Computed properties of AgBiTe2 (I-42d)

This crystal was derived from AgInTe2 (I-42d) by replacing In by Bi.

VASP relaxed the cell in r2SCAN, with PBE PAW potentials (Ag, Te, Bi_d), a 450 eV cutoff, Gaussian smearing of 0.02 eV. A copy was also relaxed with the hybrid HSE06 (VASP), PBEsol (VASP) and the machine-learned potential PET-OMat-S.

Computing times, on virtual CPUs of a shared Intel Xeon server
Method | k-points | One run
r2SCAN (VASP) | 5×5×5 | not given
r2SCAN (GPAW) | 5×5×5 | 11 min on 8 CPUs
PBEsol (VASP) | 5×5×5 | not given
SCAN (VASP) | 5×5×5 | not given
TM (VASP) | 5×5×5 | not given
N12-SX (VASP) | 3×3×3 | not given
HSE06 (VASP) | 3×3×3 | not given
PET-OMat-S | n/a | under 1 s on 1 CPU
One run is the wall time to compute the 8-atom cell from scratch, at fixed geometry with those k-points, plus any analysis of its bands, orbitals and charges, which differs between methods. Semilocal runs correct the energies, forces and stresses of N12-SX (VASP) and HSE06 (VASP) for a coarse k-mesh, and a single run's time leaves them out.

A machine-learned potential finds that this structure, once disturbed, distorts and gains at least 48 meV per atom. Spin-orbit coupling is left out of the properties listed below, though the crystal holds Bi and Te. The HSE06 k-mesh is coarse, which can put its gap about 0.1 eV off.

Tetragonal, I-42d (No. 122), with a = 6.716 Å, c = 13.604 Å
Ag 4a (0, 0, 0)
Bi 4b (0, 0, 1/2)
Te 8d (1/4, 0.281, 0.3750)

Ag has 4 Te at 2.81 Å; Bi has 4 Te at 3.05 Å.

Property | r2SCAN | HSE06 | PBEsol | PET-OMat-S
Band gap (eV) | 0.91 | 1.27 | 0.62 | n/a
Formation energy (eV/atom) | −0.071 | −0.110 | 0.016 | −0.079
Volume per atom (Å³) | 38.35 | 38.52 | 36.96 | 39.25
Harmonic-mean electron mass (m_e) | 0.682 | 0.691 | n/a | n/a
Harmonic-mean hole mass (m_e) | 0.76 | n/a | 0.61 | n/a
Highest TO phonon at Γ (cm⁻¹) | n/a | n/a | 136 | 119

In r2SCAN the gap is indirect; the valence edge is mainly Te p and Ag d; the conduction edge is mainly Bi p and Te p.

A sample of this composition has been made, with a cell that fits Fm-3m (Pinsker and Imamov, 1964).

At 0 K, r2SCAN finds it unstable against strain.